Computed properties of InBi5S2Se2Te5 (Cm)

InBi5S2Se2Te5 was derived from Sb6S2Se2Te5 (C2/m; itself made from Sb2Te3 by substitution) by replacing Sb by Bi, then replacing 16.7% of the Bi by In in an ordered pattern.

Method
Structure relaxed by r2SCAN+D3(BJ) in our DFT code. Also run on that structure: the hybrid HSE06+D3(BJ) (our DFT code). Relaxed separately: rVV10 (our DFT code).

Computing times, on virtual CPUs of a shared AMD EPYC server
Method | k-points | One run
r2SCAN+D3(BJ) (our DFT code) | 7×3×7 | 6.5 min on 2 CPUs
r2SCAN+D3(BJ) (GPAW) | 7×3×7 | not given
rVV10 (our DFT code) | 7×3×7 | 3 min on 2 CPUs
HISS (our DFT code) | 4×2×4 | 98 s on 4 CPUs
HSE06+D3(BJ) (our DFT code) | 4×2×4 | 1.7 min on 4 CPUs
One run is the wall time to compute the 15-atom cell from scratch, at fixed geometry with those k-points, plus any analysis of its bands, orbitals and charges, which differs between methods.

Spin-orbit coupling is left out of the properties listed below, though the crystal holds Bi and Te. The formation energy's elemental references include the S8 molecule.

Structure
The crystal is monoclinic, Cm (No. 8), with a = 21.797 Å, b = 4.231 Å, c = 10.655 Å, β = 104.4°. Its sites are S 2a (0.2452, 0, 0.6959), 2a (0.7608, 0, 0.3090); Se 2a (0.1651, 0, 0.9927), 2a (0.8371, 0, 0.9986); In 2a (0.3628, 0, 0.8154); Bi 2a (0.2964, 0, 0.1756), 2a (0.0304, 0, 0.7964), 2a (0.9680, 0, 0.2040), 2a (0.7053, 0, 0.8187), 2a (0.6382, 0, 0.1830); Te 2a (0.4255, 0, 0.3680), 2a (0.1064, 0, 0.3608), 2a (0.8928, 0, 0.6549), 2a (0.5727, 0, 0.6322), 2a (0.4933, 0, 0.9947).

Properties
Method | Band gap (eV) | Formation energy (eV/atom) | Volume per atom (Å³) | Harmonic-mean electron mass (m_e)
r2SCAN+D3(BJ) | 0.83 | −0.368 | 31.73 | 0.265
HSE06+D3(BJ) | 1.00 | n/a | n/a | n/a
rVV10 | 0.44 | −0.308 | 32.76 | 0.165

In r2SCAN+D3(BJ) the gap is indirect; the valence edge is mainly Te p.